Crystal record: C6H8N2O2Se (P21/c)

This crystal was derived from C6H8N2O2S (P21/c) by replacing S by Se.

Structure relaxed by rVV10 in our DFT code. Also run on that structure: the hybrid HSE06+D3(BJ) (our DFT code) and r2SCAN+D3(BJ) (VASP).

Computing times, on virtual CPUs of a shared AMD EPYC server
Method | k-points | One run
rVV10 (our DFT code) | 3×2×3 | 75 s on 2 CPUs
r2SCAN+D3(BJ) (VASP) | 3×2×3 | not given
HSE06+D3(BJ) (our DFT code) | 2×2×2 | 88 s on 4 CPUs
HISS (our DFT code) | 2×2×2 | 3.2 min on 4 CPUs
One run is the wall time to compute the 76-atom cell from scratch, at fixed geometry with those k-points, plus any analysis of its bands, orbitals and charges, which differs between methods. Semilocal runs correct the energies, forces and stresses of HSE06+D3(BJ) (our DFT code) and HISS (our DFT code) for a coarse k-mesh, and a single run's time leaves them out.

The formation energy's elemental references include diamond-cubic C. The HSE06+D3(BJ) k-mesh is coarse, which can put its gap about 0.05 eV off.

Property | Method and value
Band gap (eV) | rVV10 gives 2.46, HSE06+D3(BJ) gives 3.86, r2SCAN+D3(BJ) gives 3.00
Formation energy (eV/atom) | rVV10 gives −0.157
Volume per atom (Å³) | rVV10 gives 9.88
Bulk modulus (GPa) | rVV10 gives 17

In rVV10 the gap is nearly direct; the valence edge is mainly C p and N p. The machine-learned potential MACE-MPA-0+D3(BJ) has no result, as it relaxes the parent to another structure.

At 0 K, rVV10 finds no imaginary vibration at the zone centre.

Monoclinic, P21/c (No. 14), with a = 7.771 Å, b = 12.811 Å, c = 7.781 Å, β = 104.1°
H 4e (0.347, 0.4579, 0.005), 4e (0.381, 0.5796, 0.107), 4e (0.586, 0.4427, 0.345), 4e (0.542, 0.3309, 0.229), 4e (0.166, 0.7248, 0.004), 4e (0.125, 0.2241, 0.190), 4e (0.816, 0.0325, 0.073), 4e (0.105, 0.0835, 0.270)
C 4e (0.845, 0.4339, 0.100), 4e (0.089, 0.8311, 0.410), 4e (0.073, 0.3020, 0.200), 4e (0.169, 0.3742, 0.322), 4e (0.108, 0.4763, 0.334), 4e (0.053, 0.0049, 0.276)
N 4e (0.313, 0.5348, 0.005), 4e (0.582, 0.3618, 0.356)
O 4e (0.405, 0.2085, 0.499), 4e (0.445, 0.0892, 0.144)
Se 4e (0.399, 0.3362, 0.464)